Crystal record: BaAgNiP2 (I-4m2)

The starting structure is that of BaNi2As2 (I4/mmm), with As replaced by P and half of the Ni replaced by Ag in one ordered arrangement.

Method
Structure relaxed by PBEsol in the program Quantum ESPRESSO. Relaxed separately: the machine-learned potential MACE-MPA-0.

Computing times, on virtual CPUs of a shared server
Method | k-points | One run
PBEsol (Quantum ESPRESSO) | 10×10×10 | 1.7 min on 8 CPUs
MACE-MPA-0 | n/a | under 1 s on 1 CPU
One run is the wall time to compute the 5-atom cell from scratch, at fixed geometry with those k-points, plus any analysis of its bands, orbitals and charges, which differs between methods.

The density of states is a broadened average over interpolated bands, and can be 20% or more from the value at the Fermi level itself. The properties listed below are for a state with no moment on Ni. The formation energy's elemental references include orthorhombic P.

Structure
The crystal is tetragonal (I-4m2). Its primitive cell in extended XYZ format, in Å:
5
Lattice="-4.1104 0 0 0 4.1104 0 2.0552 -2.0552 -5.7598" pbc="T T T"
P -2.055 2.055 -1.627
P 0 0 -4.133
Ni -2.055 0 -2.88
Ag 0 2.055 -2.88
Ba 0 0 0

Properties
Property | PBEsol | MACE-MPA-0
Formation energy (eV/atom) | −0.498 | −0.442
Volume per atom (Å³) | 19.46 | 21.04
Bulk modulus (GPa) | n/a | 63
Density of states at E_F (states/eV per atom) | 0.63 | n/a
Shear modulus (GPa) | n/a | 25
Highest phonon at Γ (cm⁻¹) | n/a | 294

It has no band gap in PBEsol, and the states at the Fermi level are mainly P p and Ni d.

Stability
At 0 K, local-orbital LDA in the program SIESTA finds no imaginary vibration at the zone centre.